Crystal record: Y2IrCuC (P4/mmm)

Y2IrCuC was modelled from Y2IrAuC (P4/mmm) by replacing Au by Cu.

Method
r2SCAN: meta-GGA DFT (our DFT code), gave the structure
HSE06: hybrid DFT (our DFT code), relaxed for itself

Computing times, on virtual CPUs of a shared AMD EPYC server
Method | k-points | One run
r2SCAN (our DFT code) | 7×7×9 | 30 s on 1 CPU
MS0 (VASP) | 7×7×9 | not given
r2SCAN+SOC (our DFT code) | 7×7×9 | 71 s on 1 CPU
HSE06 (our DFT code) | 6×6×7 | 60 s on 2 CPUs
One run is the wall time to compute the 5-atom cell from scratch, at fixed geometry with those k-points, plus any analysis of its bands, orbitals and charges, which differs between methods.

A machine-learned potential finds that this structure, once disturbed, distorts and gains at least 7 meV per atom. The formation energy's elemental references include diamond-cubic C. The plasma energy is the unscreened one, from the bands' slopes on the Fermi surface, which was sampled on a fine grid of its own, and not on the k-mesh. It is not the plasmon's energy, which is shifted by transitions between bands. Among metals that have been measured, Drude fits to optical data mostly come within 10% of such values for simple and noble metals. They are up to about 40% lower for transition metals and their compounds, and lower still for strongly correlated ones. The mean over directions is a root mean square. Spin-orbit coupling can matter with Ir: in tests on metals with 5d elements, it lowered the plasma energy by 5% typically and 17% at most. The product ρλ of resistivity and mean free path follows from the Fermi surface alone, which was sampled on a fine grid of its own, and not on the k-mesh. It assumes one mean free path λ for all electrons, and gives neither ρ nor λ by itself. The smaller it is, the less resistivity a thin film's or wire's surfaces add. As a guide to real films it is rough: among metals that have been measured, fits to resistivity against thickness match it for some, and are larger for most, at times tenfold. The mean over directions is a harmonic one. Spin-orbit coupling can matter with Ir: in tests on W and Pt, it raised ρλ by 10 to 25%. HSE06 tends to make a metal's bands too wide and its moments too large, so a GGA is often nearer to measurement.

Properties
Method | Formation energy (eV/atom) | Volume per atom (Å³) | Drude plasma energy (mean over directions), in eV | Resistivity times mean free path, ρλ (mean over directions), in 10⁻¹⁶ Ω m²
r2SCAN | −0.566 | 18.76 | 3.97 | 20.5
HSE06 | −0.587 | 18.74 | n/a | n/a

It has no band gap in r2SCAN. It has none in HSE06 either.

Stability
At 0 K, PBEsol in our DFT code finds no imaginary vibration at the zone centre, though the machine-learned potential PET-OMat-S finds it unstable, with imaginary vibration in a supercell of 80 atoms (down to 44i cm⁻¹).

Structure
The crystal is tetragonal (P4/mmm). Its primitive cell in JSON:
{"lattice_angstrom": [[4.9555, 0.0, 0.0], [0.0, 4.9555, 0.0], [0.0, 0.0, 3.8199]], "species": ["C", "Y", "Y", "Ir", "Cu"], "fractional": [[0.0, 0.0, 0.5], [0.0, 0.5, 0.5], [0.5, 0.0, 0.5], [0.0, 0.0, 0.0], [0.5, 0.5, 0.0]]}